Relaxed structures: Mg3ZnO4

One point defect at a time was put into Mg3ZnO4: O vacancy (next to 4 Mg and 2 Zn); Mg vacancy; Zn-on-Mg antisite. The perfect cell has 32 atoms. Its lattice was held, and the atoms relaxed.

A neutral O vacancy (next to 4 Mg and 2 Zn) in Mg3ZnO4 (Pm-3m), 32-atom cell, relaxed in PBEsol:
{"group": "I4/mmm", "cell": {"a": 8.457, "c": 8.457}, "sites": [["Mg", "8f", 0.25, 0.25, 0.25], ["Mg", "8i", 0, 0.2444, 0], ["Mg", "8j", 0, 0.2576, 0.5], ["O", "2a", 0, 0, 0], ["O", "4c", 0, 0.5, 0], ["O", "8h", 0.2498, 0.2498, 0.5], ["O", "16n", 0, 0.251, 0.2508], ["Zn", "4d", 0, 0.5, 0.25], ["Zn", "4e", 0, 0, 0.2764]]}

A neutral Mg vacancy in Mg3ZnO4 (Pm-3m), 32-atom cell, spin-polarized, relaxed in PBEsol:
{"group": "I4/mmm", "cell": {"a": 8.457, "c": 8.457}, "sites": [["Mg", "2b", 0, 0, 0.5], ["Mg", "4c", 0, 0.5, 0], ["Mg", "16n", 0, 0.2449, 0.2455], ["O", "4d", 0, 0.5, 0.25], ["O", "4e", 0, 0, 0.2649], ["O", "8f", 0.25, 0.25, 0.25], ["O", "8i", 0, 0.2624, 0], ["O", "8j", 0, 0.2513, 0.5], ["Zn", "8h", 0.2437, 0.2437, 0]]}

A neutral Zn-on-Mg antisite in Mg3ZnO4 (Pm-3m), 32-atom cell, relaxed in PBEsol:
{"group": "I4/mmm", "cell": {"a": 8.457, "c": 8.457}, "sites": [["Mg", "2b", 0, 0, 0.5], ["Mg", "4c", 0, 0.5, 0], ["Mg", "16n", 0, 0.2498, 0.2496], ["O", "4d", 0, 0.5, 0.25], ["O", "4e", 0, 0, 0.2529], ["O", "8f", 0.25, 0.25, 0.25], ["O", "8i", 0, 0.2521, 0], ["O", "8j", 0, 0.2501, 0.5], ["Zn", "2a", 0, 0, 0], ["Zn", "8h", 0.2496, 0.2496, 0.5]]}
